Relaxed structures: LiGaGe

In LiGaGe, every Ge atom was replaced by Al, As or Sb. Each began in the structure of LiGaGe, and the atoms and the lattice relaxed within its symmetry.

LiGaGe (P63mc), relaxed in PBEsol:
{"group": "P6_3mc", "cell": {"a": 4.172, "c": 6.733}, "sites": [["Ga", "2b", "1/3", "2/3", 0.0548], ["Ge", "2b", "1/3", "2/3", 0.4413], ["Li", "2a", 0, 0, 0.2538]]}

LiGaGe (P63mc), relaxed in r2SCAN:
{"group": "P6_3mc", "cell": {"a": 4.171, "c": 6.791}, "sites": [["Ga", "2b", "1/3", "2/3", 0.0546], ["Ge", "2b", "1/3", "2/3", 0.439], ["Li", "2a", 0, 0, 0.2564]]}

LiGaAl (P63/mmc), relaxed in r2SCAN:
{"group": "P6_3/mmc", "cell": {"a": 4.359, "c": 6.201}, "sites": [["Al", "2c", "1/3", "2/3", 0.25], ["Ga", "2d", "1/3", "2/3", 0.75], ["Li", "2a", 0, 0, 0]]}

LiGaAs (P63/mmc), unstable to distortion according to a learned potential, relaxed in r2SCAN:
{"group": "P6_3/mmc", "cell": {"a": 4.601, "c": 5.606}, "sites": [["As", "2c", "1/3", "2/3", 0.25], ["Ga", "2d", "1/3", "2/3", 0.75], ["Li", "2a", 0, 0, 0]]}

LiGaSb (P63/mmc), relaxed in r2SCAN:
{"group": "P6_3/mmc", "cell": {"a": 4.917, "c": 5.929}, "sites": [["Ga", "2d", "1/3", "2/3", 0.75], ["Li", "2a", 0, 0, 0], ["Sb", "2c", "1/3", "2/3", 0.25]]}

LiGaSb (P63mc), held on the lattice of LiGaGe, relaxed in PBEsol (doubtful):
{"group": "P6_3mc", "cell": {"a": 4.172, "c": 6.733}, "sites": [["Ga", "2b", "1/3", "2/3", 0.0646], ["Li", "2a", 0, 0, 0.2305], ["Sb", "2b", "1/3", "2/3", 0.4549]]}

LiGaSb (P63mc), held on the lattice of LiGaGe, relaxed in r2SCAN:
{"group": "P6_3mc", "cell": {"a": 4.171, "c": 6.791}, "sites": [["Ga", "2b", "1/3", "2/3", 0.0681], ["Li", "2a", 0, 0, 0.2279], ["Sb", "2b", "1/3", "2/3", 0.4541]]}
